Relaxed structures: AlB3N4

One point defect at a time was put into AlB3N4: N vacancy; Al vacancy. The perfect cell has 64 atoms. Its lattice was held, and the atoms relaxed.

A neutral N vacancy in AlB3N4 (P-43m), 64-atom cell, spin-polarized, relaxed in r2SCAN (VASP):
{"group": "R3m", "cell": {"a": 10.814, "c": 13.244}, "sites": [["Al", "3a", 0, 0, 0.283], ["Al", "3a", 0, 0, 0.7499], ["Al", "9b", 0.0006, 0.5003, 0.2499], ["Al", "9b", 0.1674, 0.3347, 0.0822], ["B", "9b", 0.083, 0.166, 0.9174], ["B", "9b", 0.0935, 0.1871, 0.4137], ["B", "9b", 0.1627, 0.0814, 0.0869], ["B", "9b", 0.1674, 0.0837, 0.5796], ["B", "18c", 0.0029, 0.2496, 0.7496], ["B", "18c", 0.0839, 0.4168, 0.9158], ["N", "3a", 0, 0, 0.8843], ["N", "9b", 0.0772, 0.1544, 0.0403], ["N", "9b", 0.0772, 0.1544, 0.5324], ["N", "9b", 0.1668, 0.3335, 0.216], ["N", "9b", 0.1669, 0.3338, 0.718], ["N", "9b", 0.1737, 0.0868, 0.2104], ["N", "9b", 0.1767, 0.0883, 0.703], ["N", "18c", 0.012, 0.2554, 0.8717], ["N", "18c", 0.0135, 0.2615, 0.3711]]}

A neutral N vacancy in AlB3N4 (P-43m), 64-atom cell, spin-polarized, relaxed in PBEsol (VASP):
{"group": "R3m", "cell": {"a": 10.804, "c": 13.232}, "sites": [["Al", "3a", 0, 0, 0.2842], ["Al", "3a", 0, 0, 0.75], ["Al", "9b", 0.0007, 0.5003, 0.25], ["Al", "9b", 0.1674, 0.3348, 0.082], ["B", "9b", 0.083, 0.1661, 0.9175], ["B", "9b", 0.0939, 0.1878, 0.414], ["B", "9b", 0.1628, 0.0814, 0.087], ["B", "9b", 0.1674, 0.0837, 0.5796], ["B", "18c", 0.0029, 0.2495, 0.7496], ["B", "18c", 0.0839, 0.417, 0.9158], ["N", "3a", 0, 0, 0.8848], ["N", "9b", 0.0769, 0.1537, 0.5321], ["N", "9b", 0.0769, 0.1538, 0.0401], ["N", "9b", 0.1667, 0.3335, 0.2163], ["N", "9b", 0.167, 0.3341, 0.7185], ["N", "9b", 0.1737, 0.0869, 0.2103], ["N", "9b", 0.1772, 0.0886, 0.7027], ["N", "18c", 0.0126, 0.2558, 0.8715], ["N", "18c", 0.0141, 0.2619, 0.3709]]}

A neutral N vacancy in AlB3N4 (P-43m), 64-atom cell, spin-polarized, relaxed in N12 (VASP):
{"group": "R3m", "cell": {"a": 10.688, "c": 13.09}, "sites": [["Al", "3a", 0, 0, 0.2838], ["Al", "3a", 0, 0, 0.7501], ["Al", "9b", 0.0006, 0.5003, 0.25], ["Al", "9b", 0.1676, 0.3351, 0.0819], ["B", "9b", 0.0831, 0.1661, 0.9175], ["B", "9b", 0.0939, 0.1877, 0.4141], ["B", "9b", 0.1628, 0.0814, 0.0869], ["B", "9b", 0.1674, 0.0837, 0.5796], ["B", "18c", 0.0029, 0.2495, 0.7497], ["B", "18c", 0.084, 0.4171, 0.9158], ["N", "3a", 0, 0, 0.8846], ["N", "9b", 0.077, 0.1541, 0.5322], ["N", "9b", 0.0771, 0.1542, 0.0402], ["N", "9b", 0.1668, 0.3335, 0.216], ["N", "9b", 0.1669, 0.3338, 0.7182], ["N", "9b", 0.1739, 0.087, 0.2102], ["N", "9b", 0.1768, 0.0884, 0.7028], ["N", "18c", 0.0123, 0.2556, 0.8716], ["N", "18c", 0.014, 0.2618, 0.371]]}

A neutral Al vacancy in AlB3N4 (P-43m), 64-atom cell, spin-polarized, relaxed in r2SCAN (VASP):
{"group": "P-43m", "cell": {"a": 7.647}, "sites": [["Al", "1b", 0.5, 0.5, 0.5], ["Al", "3c", 0, 0.5, 0.5], ["Al", "3d", 0, 0, 0.5], ["B", "12i", 0.0039, 0.2456, 0.2456], ["B", "12i", 0.2496, 0.2496, 0.5006], ["N", "4e", 0.1326, 0.1326, 0.8674], ["N", "4e", 0.366, 0.366, 0.366], ["N", "12i", 0.1336, 0.3648, 0.6352], ["N", "12i", 0.1338, 0.1338, 0.3652]]}

A neutral Al vacancy in AlB3N4 (P-43m), 64-atom cell, spin-polarized, relaxed in PBEsol (VASP):
{"group": "P-43m", "cell": {"a": 7.64}, "sites": [["Al", "1b", 0.5, 0.5, 0.5], ["Al", "3c", 0, 0.5, 0.5], ["Al", "3d", 0, 0, 0.5], ["B", "12i", 0.0036, 0.2454, 0.2454], ["B", "12i", 0.2494, 0.2494, 0.5005], ["N", "4e", 0.1325, 0.1325, 0.8675], ["N", "4e", 0.3656, 0.3656, 0.3656], ["N", "12i", 0.134, 0.3643, 0.6357], ["N", "12i", 0.1342, 0.1342, 0.3648]]}

A neutral Al vacancy in AlB3N4 (P-43m), 64-atom cell, spin-polarized, relaxed in N12 (VASP):
{"group": "P-43m", "cell": {"a": 7.558}, "sites": [["Al", "1b", 0.5, 0.5, 0.5], ["Al", "3c", 0, 0.5, 0.5], ["Al", "3d", 0, 0, 0.5], ["B", "12i", 0.0037, 0.2456, 0.2456], ["B", "12i", 0.2495, 0.2495, 0.5005], ["N", "4e", 0.1329, 0.1329, 0.8671], ["N", "4e", 0.3658, 0.3658, 0.3658], ["N", "12i", 0.1339, 0.3646, 0.6354], ["N", "12i", 0.1339, 0.1339, 0.365]]}
